Relaxed structures: Sc6P3As2Sb

In Sc6P3As2Sb, one Sc atom in 18 (next to 2 As, 3 P and 1 Sb) was replaced by Mg, Sr or Hf. All runs used one cell of 36 atoms, in which the atoms and the lattice relaxed.

Sc6P3As2Sb (P-1), relaxed in r2SCAN:
{"group": "P-1", "cell": {"a": 3.849, "b": 7.76, "c": 8.648, "alpha": 76.81, "beta": 77.17, "gamma": 89.99}, "sites": [["As", "2i", 0.333, 0.6658, 0.3341], ["P", "1c", 0, 0.5, 0], ["P", "2i", 0.3343, 0.168, 0.3316], ["Sb", "1a", 0, 0, 0], ["Sc", "2i", 0.1666, 0.5874, 0.6669], ["Sc", "2i", 0.1746, 0.0832, 0.651], ["Sc", "2i", 0.4987, 0.2694, 0.0027]]}

Sc6P3As2Sb (P-1), relaxed in PBEsol:
{"group": "P-1", "cell": {"a": 3.798, "b": 7.666, "c": 8.54, "alpha": 76.78, "beta": 77.15, "gamma": 89.97}, "sites": [["As", "2i", 0.333, 0.6661, 0.334], ["P", "1c", 0, 0.5, 0], ["P", "2i", 0.3348, 0.1678, 0.3305], ["Sb", "1a", 0, 0, 0], ["Sc", "2i", 0.1662, 0.5879, 0.6679], ["Sc", "2i", 0.175, 0.0829, 0.6502], ["Sc", "2i", 0.4989, 0.2702, 0.0027]]}

Sc6P3As2Sb (P-1), relaxed in HSE06:
{"group": "P-1", "cell": {"a": 3.841, "b": 7.747, "c": 8.632, "alpha": 76.78, "beta": 77.16, "gamma": 90.0}, "sites": [["As", "2i", 0.3332, 0.6659, 0.3339], ["P", "1c", 0, 0.5, 0], ["P", "2i", 0.3343, 0.1681, 0.3317], ["Sb", "1a", 0, 0, 0], ["Sc", "2i", 0.1667, 0.5875, 0.6668], ["Sc", "2i", 0.1745, 0.083, 0.6512], ["Sc", "2i", 0.4986, 0.2691, 0.0029]]}

Mg substituting for Sc (next to 2 As, 3 P and 1 Sb) in Sc6P3As2Sb (P-1), 1 in 18, relaxed in r2SCAN:
36
Lattice="-1.8301 3.8505 7.5594 -6.6048 1.9255 -7.5628 -8.4345 -5.7754 -0.0033" pbc="T T T"
P -9.67 0 -6.283
Sc -7.127 0.001 -5.524
As -12.844 -1.941 -5.027
Sc -10.186 -1.916 -4.452
P -7.521 -1.924 -3.78
P -7.528 1.928 -3.781
Sc -13.303 0.002 -3.132
Sc -4.868 1.926 -3.122
As -10.633 -3.852 -2.527
As -10.641 0.001 -2.532
Sc -7.914 -0.003 -2.04
Sc -7.917 3.85 -2.04
P -13.765 -1.924 -1.27
P -5.328 0.027 -1.3
Sc -11.217 -1.926 -0.632
Sc -2.811 -0.01 -0.624
Sc -11.248 1.936 -0.627
Sb -8.435 -5.771 -0.005
Sb -8.418 -1.925 0.005
Sb -8.438 1.922 -0.005
Mg -5.59 -1.924 0.615
Sc -14.082 0.01 0.622
Sc -5.648 1.915 0.627
P -11.542 0.004 1.266
P -3.11 1.921 1.27
Sc -8.95 -3.85 2.037
Sc -8.95 0 2.036
As -6.241 0.019 2.536
As -6.224 3.849 2.519
Sc -12.003 -1.924 3.116
Sc -3.582 -0.009 3.109
P -9.358 -1.927 3.775
Sc -6.706 1.923 4.445
As -4.035 1.927 5.039
Sc -9.745 0.004 5.52
P -7.158 -0.029 6.262

Mg substituting for Sc (next to 2 As, 3 P and 1 Sb) in Sc6P3As2Sb (P-1), 1 in 18, relaxed in PBEsol:
36
Lattice="-1.8239 3.7937 7.4756 -6.5144 1.9002 -7.4641 -8.3387 -5.6945 0.0151" pbc="T T T"
P -9.525 0.002 -6.191
Sc -7.025 0.002 -5.436
As -12.694 -1.908 -4.954
Sc -10.052 -1.889 -4.383
P -7.428 -1.896 -3.721
P -7.434 1.9 -3.722
Sc -13.157 -0.002 -3.067
Sc -4.816 1.902 -3.076
As -10.508 -3.796 -2.472
As -10.516 0 -2.479
Sc -7.823 -0.001 -2.009
Sc -7.822 3.796 -2.007
P -5.276 0.029 -1.277
P -13.612 -1.898 -1.228
Sc -11.096 -1.899 -0.596
Sc -2.785 -0.007 -0.608
Sc -11.125 1.906 -0.595
Sb -8.339 -5.69 0.015
Sb -8.313 -1.899 0.028
Sb -8.342 1.893 0.012
Mg -5.499 -1.897 0.606
Sc -13.915 0.004 0.638
Sc -5.579 1.891 0.627
P -11.407 0.003 1.274
P -3.071 1.894 1.26
Sc -8.864 -3.8 2.043
Sc -8.862 0 2.04
As -6.18 0.012 2.513
As -6.156 3.794 2.501
Sc -11.863 -1.899 3.102
Sc -3.54 -0.009 3.079
P -9.26 -1.902 3.754
Sc -6.646 1.896 4.411
As -3.998 1.897 4.993
Sc -9.647 0.001 5.467
P -7.1 -0.033 6.202

Mg substituting for Sc (next to 2 As, 3 P and 1 Sb) in Sc6P3As2Sb (P-1), 1 in 18, relaxed in HSE06:
36
Lattice="-1.8272 3.844 7.5449 -6.5927 1.9218 -7.5477 -8.4193 -5.7648 -0.0033" pbc="T T T"
P -9.651 0 -6.27
Sc -7.113 0.002 -5.514
As -12.824 -1.937 -5.018
Sc -10.169 -1.912 -4.444
P -7.508 -1.921 -3.773
P -7.515 1.924 -3.773
Sc -13.278 0.001 -3.126
Sc -4.858 1.923 -3.115
As -10.611 -3.845 -2.521
As -10.619 0.002 -2.525
Sc -7.897 -0.004 -2.033
Sc -7.9 3.842 -2.033
P -13.74 -1.921 -1.267
P -5.318 0.028 -1.299
Sc -11.197 -1.922 -0.629
Sc -2.807 -0.01 -0.621
Sc -11.229 1.933 -0.624
Sb -8.421 -5.761 -0.005
Sb -8.403 -1.921 0.006
Sb -8.424 1.919 -0.005
Mg -5.581 -1.921 0.613
Sc -14.057 0.011 0.62
Sc -5.639 1.91 0.624
P -11.522 0.005 1.265
P -3.105 1.918 1.268
Sc -8.935 -3.843 2.032
Sc -8.935 0.001 2.031
As -6.232 0.019 2.531
As -6.215 3.842 2.512
Sc -11.983 -1.92 3.109
Sc -3.577 -0.01 3.102
P -9.342 -1.923 3.769
Sc -6.693 1.92 4.439
As -4.025 1.924 5.031
Sc -9.725 0.005 5.512
P -7.145 -0.03 6.248

Sr substituting for Sc (next to 2 As, 3 P and 1 Sb) in Sc6P3As2Sb (P-1), 1 in 18, relaxed in r2SCAN:
36
Lattice="-1.839 3.8744 7.6116 -6.6612 1.9418 -7.6232 -8.4999 -5.8158 -0.0071" pbc="T T T"
P -9.619 0.003 -6.308
Sc -7.122 0.004 -5.55
As -12.959 -2.047 -5.003
Sc -10.232 -1.938 -4.484
P -7.572 -1.936 -3.804
P -7.588 1.947 -3.813
Sc -13.407 -0.031 -3.189
Sc -4.909 1.938 -3.142
As -10.71 -3.878 -2.559
As -10.726 -0.004 -2.572
Sc -7.979 0.007 -2.066
Sc -7.994 3.878 -2.067
P -5.35 0.111 -1.364
P -13.911 -1.939 -1.293
Sc -11.397 -1.94 -0.67
Sc -11.305 1.925 -0.656
Sc -2.798 0.015 -0.638
Sb -8.678 -1.938 -0.052
Sb -16.988 0.004 -0.019
Sb -8.494 1.936 -0.01
Sr -5.728 -1.94 0.629
Sc -14.185 -0.012 0.614
Sc -5.691 1.95 0.64
P -11.634 0.004 1.266
P -3.14 1.934 1.277
Sc -9.022 -3.881 2.046
Sc -9.012 0.002 2.048
As -6.244 3.879 2.539
As -6.302 0.112 2.642
Sc -12.082 -1.936 3.131
Sc -3.578 -0.002 3.141
P -9.431 -1.947 3.789
Sc -6.752 1.974 4.495
As -4.058 1.944 5.077
Sc -9.806 -0.008 5.546
P -7.18 -0.119 6.226

Sr substituting for Sc (next to 2 As, 3 P and 1 Sb) in Sc6P3As2Sb (P-1), 1 in 18, relaxed in PBEsol:
36
Lattice="-1.8296 3.8158 7.5246 -6.5667 1.9157 -7.5231 -8.3959 -5.731 0.0093" pbc="T T T"
P -9.488 0.005 -6.222
Sc -7.017 0.005 -5.463
As -12.791 -2.018 -4.93
Sc -10.088 -1.91 -4.419
P -7.483 1.919 -3.757
P -7.472 -1.906 -3.748
Sc -13.245 -0.037 -3.131
Sc -4.853 1.911 -3.092
As -10.575 -3.818 -2.505
As -10.589 -0.005 -2.519
Sc -7.876 0.011 -2.037
Sc -7.896 3.822 -2.04
P -13.752 -1.912 -1.257
P -5.293 0.109 -1.329
Sc -11.272 -1.912 -0.638
Sc -2.772 0.016 -0.62
Sc -11.173 1.897 -0.626
Sb -8.573 -1.909 -0.041
Sb -16.781 0.002 0.009
Sb -8.391 1.91 0.005
Sr -5.658 -1.913 0.633
Sc -14.004 -0.015 0.623
Sc -5.617 1.925 0.642
P -11.482 0 1.269
P -3.094 1.909 1.267
Sc -8.917 -3.825 2.044
Sc -8.906 0.001 2.047
As -6.169 3.824 2.523
As -6.228 0.108 2.622
Sc -11.927 -1.908 3.114
Sc -3.529 -0.002 3.107
P -9.319 -1.919 3.762
Sc -6.688 1.949 4.466
As -4.018 1.914 5.025
Sc -9.693 -0.011 5.489
P -7.112 -0.116 6.167

Sr substituting for Sc (next to 2 As, 3 P and 1 Sb) in Sc6P3As2Sb (P-1), 1 in 18, relaxed in HSE06:
36
Lattice="-1.8361 3.8675 7.5965 -6.6478 1.9376 -7.6069 -8.484 -5.8052 -0.0065" pbc="T T T"
P -9.602 0.002 -6.294
Sc -7.108 0.004 -5.54
As -12.936 -2.044 -4.992
Sc -10.213 -1.933 -4.474
P -7.558 -1.933 -3.796
P -7.574 1.944 -3.804
Sc -13.379 -0.032 -3.182
Sc -4.899 1.934 -3.134
As -10.686 -3.871 -2.551
As -10.702 -0.004 -2.563
Sc -7.961 0.006 -2.059
Sc -7.978 3.87 -2.06
P -5.34 0.11 -1.36
P -13.887 -1.936 -1.288
Sc -11.378 -1.937 -0.666
Sc -11.284 1.922 -0.651
Sc -2.793 0.014 -0.634
Sb -8.663 -1.934 -0.052
Sb -16.956 0.004 -0.018
Sb -8.479 1.932 -0.01
Sr -5.719 -1.937 0.627
Sc -14.159 -0.01 0.612
Sc -5.682 1.945 0.638
P -11.611 0.004 1.265
P -3.134 1.931 1.275
Sc -9.005 -3.873 2.04
Sc -8.995 0.002 2.042
As -6.233 3.871 2.533
As -6.292 0.112 2.637
Sc -12.06 -1.933 3.125
Sc -3.574 -0.003 3.132
P -9.414 -1.943 3.782
Sc -6.739 1.971 4.489
As -4.049 1.94 5.068
Sc -9.783 -0.009 5.539
P -7.166 -0.119 6.214

Hf substituting for Sc (next to 2 As, 3 P and 1 Sb) in Sc6P3As2Sb (P-1), 1 in 18, relaxed in r2SCAN:
36
Lattice="-1.8203 3.8445 7.5294 -6.6053 1.9218 -7.5413 -8.4269 -5.7681 -0.0117" pbc="T T T"
Sb -6.604 1.922 -7.539
P -9.729 -0.001 -6.291
Sc -7.116 -0.001 -5.512
As -12.819 -1.908 -5.048
Sc -10.159 -1.931 -4.434
P -7.516 -1.923 -3.776
P -7.513 1.92 -3.776
Sc -13.299 -0.001 -3.118
Sc -4.872 1.923 -3.114
As -10.641 -3.844 -2.534
As -10.637 -0.002 -2.536
Sc -7.924 0 -2.041
Sc -7.914 3.844 -2.039
P -13.752 -1.925 -1.287
P -5.33 -0.027 -1.247
Sc -11.216 -1.923 -0.641
Sc -2.778 0.007 -0.637
Sc -11.202 1.912 -0.649
Sb -8.423 -1.924 -0.011
Sb -8.423 1.922 -0.009
Hf -5.62 -1.922 0.61
Sc -14.062 -0.01 0.61
Sc -5.635 1.931 0.62
P -11.526 -0.002 1.247
P -3.099 1.923 1.26
Sc -8.948 -3.847 2.016
Sc -8.949 0.001 2.015
As -6.212 -0.018 2.493
As -6.221 3.845 2.514
Sc -11.983 -1.925 3.09
Sc -3.551 0.008 3.109
P -9.331 -1.922 3.754
Sc -6.686 1.92 4.406
As -4.03 1.921 5.006
Sc -9.744 -0.003 5.488
P -7.151 0.025 6.282

Hf substituting for Sc (next to 2 As, 3 P and 1 Sb) in Sc6P3As2Sb (P-1), 1 in 18, relaxed in PBEsol:
36
Lattice="-1.8057 3.7938 7.4446 -6.5187 1.8966 -7.4482 -8.3219 -5.6868 -0.0052" pbc="T T T"
Sb -6.517 1.897 -7.447
P -9.586 0.002 -6.209
Sc -7.027 0.001 -5.436
As -12.66 -1.884 -4.975
Sc -10.023 -1.9 -4.38
P -7.42 -1.895 -3.726
P -7.419 1.896 -3.726
Sc -13.14 0.004 -3.067
Sc -4.817 1.897 -3.069
As -10.504 -3.789 -2.494
As -10.503 0.001 -2.495
Sc -7.82 0.002 -2.017
Sc -7.817 3.794 -2.016
P -13.594 -1.894 -1.259
P -5.272 -0.018 -1.233
Sc -11.087 -1.894 -0.623
Sc -2.753 0.006 -0.624
Sc -11.075 1.892 -0.628
Sb -8.327 -1.894 -0.006
Sb -8.32 1.898 -0.002
Hf -5.547 -1.895 0.607
Sc -13.883 -0.003 0.612
Sc -5.559 1.904 0.615
P -11.376 0.003 1.242
P -3.053 1.898 1.247
Sc -8.837 -3.791 2.007
Sc -8.84 0.004 2.007
As -6.141 -0.01 2.472
As -6.149 3.794 2.487
Sc -11.831 -1.894 3.06
Sc -3.503 0.008 3.07
P -9.22 -1.892 3.718
Sc -6.618 1.897 4.367
As -3.984 1.898 4.955
Sc -9.627 0.002 5.426
P -7.077 0.021 6.211

Hf substituting for Sc (next to 2 As, 3 P and 1 Sb) in Sc6P3As2Sb (P-1), 1 in 18, relaxed in HSE06:
36
Lattice="-1.8149 3.837 7.5114 -6.592 1.9188 -7.5251 -8.4086 -5.7584 -0.0125" pbc="T T T"
Sb -6.591 1.919 -7.523
P -9.703 0 -6.277
Sc -7.099 -0.001 -5.503
As -12.793 -1.908 -5.037
Sc -10.137 -1.928 -4.426
P -7.5 -1.92 -3.768
P -7.497 1.917 -3.769
Sc -13.27 -0.003 -3.113
Sc -4.861 1.92 -3.107
As -10.617 -3.837 -2.53
As -10.613 -0.002 -2.532
Sc -7.906 0.001 -2.036
Sc -7.897 3.837 -2.033
P -13.723 -1.922 -1.286
P -5.319 -0.023 -1.248
Sc -11.192 -1.92 -0.641
Sc -2.771 0.008 -0.635
Sc -11.176 1.908 -0.648
Sb -8.408 -1.921 -0.013
Sb -8.404 1.918 -0.01
Hf -5.612 -1.919 0.61
Sc -14.032 -0.011 0.605
Sc -5.623 1.929 0.617
P -11.501 -0.002 1.242
P -3.092 1.92 1.256
Sc -8.929 -3.841 2.007
Sc -8.929 0 2.007
As -6.2 -0.016 2.489
As -6.207 3.838 2.508
Sc -11.956 -1.922 3.081
Sc -3.543 0.008 3.101
P -9.31 -1.919 3.744
Sc -6.671 1.918 4.397
As -4.02 1.918 4.995
Sc -9.721 -0.004 5.475
P -7.134 0.02 6.263
